Relaxed structures: Hf2W

A uniaxial stress strained Hf2W along [010]. Positive strain is tensile. Indices refer to the conventional cell of the ordered crystal (Cmmm). On the cubic axes of the simpler crystal in which Hf and W aren't told apart, [010] is of the type <110>. The atoms and the rest of the lattice relaxed, so that the only stress is the imposed one.

Hf2W (Cmmm), -1.2% uniaxial strain along [010], relaxed in PBEsol (VASP):
{"group": "Cmmm", "cell": {"a": 3.322, "b": 14.226, "c": 4.788}, "sites": [["Hf", "2b", 0, 0.5, 0], ["Hf", "2d", 0, 0, 0.5], ["Hf", "4j", 0, 0.332, 0.5], ["W", "4i", 0, 0.1781, 0]]}

Hf2W (Cmmm), +1.2% uniaxial strain along [010], relaxed in PBEsol (VASP):
{"group": "Cmmm", "cell": {"a": 3.277, "b": 14.572, "c": 4.786}, "sites": [["Hf", "2b", 0, 0.5, 0], ["Hf", "2d", 0, 0, 0.5], ["Hf", "4j", 0, 0.3319, 0.5], ["W", "4i", 0, 0.179, 0]]}

Hf2W (Cmmm), +2.4% uniaxial strain along [010], relaxed in PBEsol (VASP):
{"group": "Cmmm", "cell": {"a": 3.257, "b": 14.745, "c": 4.785}, "sites": [["Hf", "2b", 0, 0.5, 0], ["Hf", "2d", 0, 0, 0.5], ["Hf", "4j", 0, 0.3319, 0.5], ["W", "4i", 0, 0.1797, 0]]}

Hf2W (Cmmm), +2.4% uniaxial strain along [010], other dimensions held, relaxed in PBEsol (VASP):
{"group": "Cmmm", "cell": {"a": 3.298, "b": 14.745, "c": 4.787}, "sites": [["Hf", "2b", 0, 0.5, 0], ["Hf", "2d", 0, 0, 0.5], ["Hf", "4j", 0, 0.3318, 0.5], ["W", "4i", 0, 0.18, 0]]}
